Crystal record: Ti4NbGa3 (I4/mmm)

The starting structure is a calculated one from the Alexandria database (agm006057483).

Our DFT code relaxed the cell in r2SCAN, with our DFT code's soft PAW datasets, plane waves to 500 eV, Gaussian smearing of 0.1 eV. That geometry also served for the hybrid HSE06 (our DFT code). A copy was also relaxed with PBEsol (our DFT code) and the machine-learned potential PET-OMAD-S.

Computing times, on virtual CPUs of a shared AMD EPYC server
Method | k-points | One run
r2SCAN (our DFT code) | 9×9×9 | 69 s on 1 CPU
r2SCAN (VASP) | 9×9×9 | not given
PBEsol (our DFT code) | 9×9×9 | 64 s on 1 CPU
r2SCAN+SOC (our DFT code) | 9×9×9 | 80 s on 2 CPUs
HSE06 (our DFT code) | 9×9×9 | 55 s on 12 CPUs
PET-OMAD-S | n/a | under 1 s on 1 CPU
One run is the wall time to compute the 8-atom cell from scratch, at fixed geometry with those k-points, plus any analysis of its bands, orbitals and charges, which differs between methods.

HSE06 tends to make a metal's bands too wide and its moments too large, so a GGA is often nearer to measurement. The density of states is a broadened average over interpolated bands, and can be 20% or more from the value at the Fermi level itself.

The crystal is tetragonal (I4/mmm). Its primitive cell in extended XYZ format, in Å:
8
Lattice="0 -4.4072 0 -4.4072 0 0 2.2036 -2.2036 -6.5701" pbc="T T T"
Ti -2.204 -4.407 -4.929
Ti 0 -2.204 -1.641
Ti 0 -2.204 -4.929
Ti -2.204 -4.407 -1.641
Ga -2.204 -2.204 0
Ga -2.204 -2.204 -3.375
Ga 0 -4.407 -3.195
Nb 0 0 0

Property | Method and value
Formation energy (eV/atom) | r2SCAN gives −0.457, PBEsol gives −0.449, PET-OMAD-S gives −0.413
Volume per atom (Å³) | r2SCAN gives 15.95, PBEsol gives 15.58, PET-OMAD-S gives 15.66
Bulk modulus (GPa) | PBEsol gives 136, PET-OMAD-S gives 123
Density of states at E_F (states/eV per atom) | r2SCAN gives 0.44, HSE06 gives 0.31, PBEsol gives 0.47
Shear modulus (GPa) | PBEsol gives 57, PET-OMAD-S gives 30
Debye temperature from elasticity (K) | PBEsol gives 394, PET-OMAD-S gives 286
Highest phonon at Γ (cm⁻¹) | PBEsol gives 285, PET-OMAD-S gives 270

It has no band gap in r2SCAN, and the states at the Fermi level are mainly Ti d. It has none in HSE06 either.

At 0 K, PBEsol finds no imaginary vibration at the zone centre.